Relaxed structures: TaWS2Se2

Superlattices of TaWS2Se2 and NbWS2Se2 were built with (001) interfaces. Each has n planes of Ta and then n of Nb, and n was varied. Indices refer to the conventional cell of the ordered crystal (Pm). Each stands free: its atoms and lattice relaxed, so the two kinds of layer share one in-plane lattice. The two pure crystals are given unstrained, in the same structure.

TaWS2Se2 (Pm), relaxed in r2SCAN+D3(BJ) (VASP):
{"group": "Pm", "cell": {"a": 5.747, "b": 3.317, "c": 6.551, "beta": 105.52}, "sites": [["S", "1a", 0.7344, 0, 0.2321], ["S", "1b", 0.0958, 0.5, 0.758], ["Se", "1a", 0.5807, 0, 0.7316], ["Se", "1b", 0.2518, 0.5, 0.2703], ["Ta", "1a", 0.0046, 0, 0.9981], ["W", "1b", 0.4953, 0.5, 0.9976]]}

TaNbW2S4Se4 (Pm), 1 + 1 superlattice, relaxed in PBE+D3(BJ) (VASP):
{"group": "Pm", "cell": {"a": 5.703, "b": 3.292, "c": 12.482, "beta": 100.37}, "sites": [["Nb", "1a", 0.4935, 0, 0.4988], ["S", "1a", 0.3837, 0, 0.1217], ["S", "1a", 0.8846, 0, 0.6206], ["S", "1b", 0.2797, 0.5, 0.3728], ["S", "1b", 0.7799, 0.5, 0.8737], ["Se", "1a", 0.2817, 0, 0.8605], ["Se", "1a", 0.7824, 0, 0.361], ["Se", "1b", 0.3867, 0.5, 0.6408], ["Se", "1b", 0.886, 0.5, 0.1406], ["Ta", "1a", 0.9951, 0, 0.9991], ["W", "1b", 0.0064, 0.5, 0.4989], ["W", "1b", 0.5029, 0.5, 0.9993]]}

TaNbW2S4Se4 (Pm), 2 + 2 superlattice, relaxed in r2SCAN+D3(BJ) (VASP):
{"group": "Pm", "cell": {"a": 5.745, "b": 3.318, "c": 25.286, "beta": 92.97}, "sites": [["Nb", "1a", 0.2423, 0, 0.7502], ["Nb", "1a", 0.4928, 0, 0.5009], ["S", "1a", 0.0732, 0, 0.1923], ["S", "1a", 0.3228, 0, 0.9416], ["S", "1a", 0.5744, 0, 0.6919], ["S", "1a", 0.8248, 0, 0.4425], ["S", "1b", 0.0931, 0.5, 0.8107], ["S", "1b", 0.3434, 0.5, 0.5614], ["S", "1b", 0.5943, 0.5, 0.3109], ["S", "1b", 0.844, 0.5, 0.0603], ["Se", "1a", 0.1026, 0, 0.3173], ["Se", "1a", 0.3522, 0, 0.0666], ["Se", "1a", 0.6027, 0, 0.8165], ["Se", "1a", 0.8531, 0, 0.5672], ["Se", "1b", 0.0647, 0.5, 0.6818], ["Se", "1b", 0.3151, 0.5, 0.4324], ["Se", "1b", 0.5653, 0.5, 0.1826], ["Se", "1b", 0.8149, 0.5, 0.9319], ["Ta", "1a", 0.744, 0, 0.2508], ["Ta", "1a", 0.9935, 0, 0.0001], ["W", "1b", 0.0077, 0.5, 0.501], ["W", "1b", 0.2547, 0.5, 0.2509], ["W", "1b", 0.5044, 0.5, 0.0002], ["W", "1b", 0.7574, 0.5, 0.7503]]}

TaNbW2S4Se4 (Pm), 2 + 2 superlattice, relaxed in PBE+D3(BJ) (VASP):
{"group": "Pm", "cell": {"a": 5.7, "b": 3.291, "c": 24.679, "beta": 92.96}, "sites": [["Nb", "1a", 0.2444, 0, 0.7503], ["Nb", "1a", 0.4946, 0, 0.501], ["S", "1a", 0.0729, 0, 0.1896], ["S", "1a", 0.3227, 0, 0.9389], ["S", "1a", 0.5736, 0, 0.6894], ["S", "1a", 0.8237, 0, 0.4401], ["S", "1b", 0.0935, 0.5, 0.813], ["S", "1b", 0.3436, 0.5, 0.5637], ["S", "1b", 0.5939, 0.5, 0.3133], ["S", "1b", 0.8438, 0.5, 0.0626], ["Se", "1a", 0.1026, 0, 0.3199], ["Se", "1a", 0.3524, 0, 0.0693], ["Se", "1a", 0.6023, 0, 0.8191], ["Se", "1a", 0.8523, 0, 0.5697], ["Se", "1b", 0.0654, 0.5, 0.6796], ["Se", "1b", 0.3155, 0.5, 0.4303], ["Se", "1b", 0.5651, 0.5, 0.1802], ["Se", "1b", 0.8149, 0.5, 0.9296], ["Ta", "1a", 0.7461, 0, 0.2508], ["Ta", "1a", 0.9959, 0, 0.0001], ["W", "1b", 0.0059, 0.5, 0.5009], ["W", "1b", 0.2532, 0.5, 0.2507], ["W", "1b", 0.503, 0.5, 0], ["W", "1b", 0.7559, 0.5, 0.7502]]}

NbWS2Se2 (Pm), relaxed in r2SCAN+D3(BJ) (VASP):
{"group": "Pm", "cell": {"a": 5.749, "b": 3.32, "c": 6.522, "beta": 105.62}, "sites": [["Nb", "1a", 0.0063, 0, 0.998], ["S", "1a", 0.7335, 0, 0.2326], ["S", "1b", 0.0964, 0.5, 0.7556], ["Se", "1a", 0.5801, 0, 0.7313], ["Se", "1b", 0.2532, 0.5, 0.2724], ["W", "1b", 0.4933, 0.5, 0.9978]]}

NbWS2Se2 (Pm), relaxed in PBE+D3(BJ) (VASP):
{"group": "Pm", "cell": {"a": 5.703, "b": 3.295, "c": 6.362, "beta": 105.93}, "sites": [["Nb", "1a", 0.0052, 0, 0.9978], ["S", "1a", 0.7373, 0, 0.2424], ["S", "1b", 0.0931, 0.5, 0.7459], ["Se", "1a", 0.5776, 0, 0.7214], ["Se", "1b", 0.2552, 0.5, 0.2819], ["W", "1b", 0.4942, 0.5, 0.9984]]}
